Relaxed structures: Sc2CoAg

Hydrostatic pressure was applied to Sc2CoAg. The atoms and the lattice relaxed at each pressure.

Sc2CoAg (P4/mmm), spin-polarized, relaxed in LDA (our DFT code):
{"group": "P4/mmm", "cell": {"a": 3.076, "c": 6.877}, "sites": [["Ag", "1d", 0.5, 0.5, 0.5], ["Co", "1c", 0.5, 0.5, 0], ["Sc", "2g", 0, 0, 0.217]]}

Sc2CoAg (P4/mmm), spin-polarized, relaxed in MS-PBEl (VASP):
{"group": "P4/mmm", "cell": {"a": 3.264, "c": 6.791}, "sites": [["Ag", "1d", 0.5, 0.5, 0.5], ["Co", "1c", 0.5, 0.5, 0], ["Sc", "2g", 0, 0, 0.2241]]}

Sc2CoAg (P4/mmm), at 1.5 GPa, spin-polarized, relaxed in r2SCAN (our DFT code):
{"group": "P4/mmm", "cell": {"a": 3.203, "c": 6.825}, "sites": [["Ag", "1d", 0.5, 0.5, 0.5], ["Co", "1c", 0.5, 0.5, 0], ["Sc", "2g", 0, 0, 0.221]]}

Sc2CoAg (P4/mmm), at 1.5 GPa, spin-polarized, relaxed in PBEsol (VASP):
{"group": "P4/mmm", "cell": {"a": 3.103, "c": 6.953}, "sites": [["Ag", "1d", 0.5, 0.5, 0.5], ["Co", "1c", 0.5, 0.5, 0], ["Sc", "2g", 0, 0, 0.2172]]}

Sc2CoAg (P4/mmm), at 1.5 GPa, spin-polarized, relaxed in LDA (our DFT code):
{"group": "P4/mmm", "cell": {"a": 3.065, "c": 6.843}, "sites": [["Ag", "1d", 0.5, 0.5, 0.5], ["Co", "1c", 0.5, 0.5, 0], ["Sc", "2g", 0, 0, 0.2174]]}

Sc2CoAg (P4/mmm), at 1.5 GPa, spin-polarized, relaxed in HSE06 (our DFT code):
{"group": "P4/mmm", "cell": {"a": 3.276, "c": 6.742}, "sites": [["Ag", "1d", 0.5, 0.5, 0.5], ["Co", "1c", 0.5, 0.5, 0], ["Sc", "2g", 0, 0, 0.2262]]}

Sc2CoAg (P4/mmm), at 3 GPa, spin-polarized, relaxed in r2SCAN (our DFT code):
{"group": "P4/mmm", "cell": {"a": 3.185, "c": 6.8}, "sites": [["Ag", "1d", 0.5, 0.5, 0.5], ["Co", "1c", 0.5, 0.5, 0], ["Sc", "2g", 0, 0, 0.2211]]}

Sc2CoAg (P4/mmm), at 3 GPa, spin-polarized, relaxed in PBEsol (VASP):
{"group": "P4/mmm", "cell": {"a": 3.091, "c": 6.913}, "sites": [["Ag", "1d", 0.5, 0.5, 0.5], ["Co", "1c", 0.5, 0.5, 0], ["Sc", "2g", 0, 0, 0.2177]]}

Sc2CoAg (P4/mmm), at 3 GPa, spin-polarized, relaxed in LDA (our DFT code):
{"group": "P4/mmm", "cell": {"a": 3.053, "c": 6.812}, "sites": [["Ag", "1d", 0.5, 0.5, 0.5], ["Co", "1c", 0.5, 0.5, 0], ["Sc", "2g", 0, 0, 0.2178]]}

Sc2CoAg (P4/mmm), at 3 GPa, spin-polarized, relaxed in HSE06 (our DFT code):
{"group": "P4/mmm", "cell": {"a": 3.238, "c": 6.77}, "sites": [["Ag", "1d", 0.5, 0.5, 0.5], ["Co", "1c", 0.5, 0.5, 0], ["Sc", "2g", 0, 0, 0.2248]]}

Sc2CoAg (P4/mmm), at 6 GPa, spin-polarized, relaxed in r2SCAN (our DFT code):
{"group": "P4/mmm", "cell": {"a": 3.151, "c": 6.761}, "sites": [["Ag", "1d", 0.5, 0.5, 0.5], ["Co", "1c", 0.5, 0.5, 0], ["Sc", "2g", 0, 0, 0.2213]]}

Sc2CoAg (P4/mmm), at 6 GPa, spin-polarized, relaxed in PBEsol (VASP):
{"group": "P4/mmm", "cell": {"a": 3.069, "c": 6.842}, "sites": [["Ag", "1d", 0.5, 0.5, 0.5], ["Co", "1c", 0.5, 0.5, 0], ["Sc", "2g", 0, 0, 0.2184]]}

Sc2CoAg (P4/mmm), at 6 GPa, spin-polarized, relaxed in LDA (our DFT code):
{"group": "P4/mmm", "cell": {"a": 3.032, "c": 6.757}, "sites": [["Ag", "1d", 0.5, 0.5, 0.5], ["Co", "1c", 0.5, 0.5, 0], ["Sc", "2g", 0, 0, 0.2184]]}

Sc2CoAg (P4/mmm), at 6 GPa, spin-polarized, relaxed in MS-PBEl (VASP):
{"group": "P4/mmm", "cell": {"a": 3.195, "c": 6.666}, "sites": [["Ag", "1d", 0.5, 0.5, 0.5], ["Co", "1c", 0.5, 0.5, 0], ["Sc", "2g", 0, 0, 0.2249]]}

Sc2CoAg (P4/mmm), at 6 GPa, spin-polarized, relaxed in HSE06 (our DFT code):
{"group": "P4/mmm", "cell": {"a": 3.203, "c": 6.718}, "sites": [["Ag", "1d", 0.5, 0.5, 0.5], ["Co", "1c", 0.5, 0.5, 0], ["Sc", "2g", 0, 0, 0.2248]]}
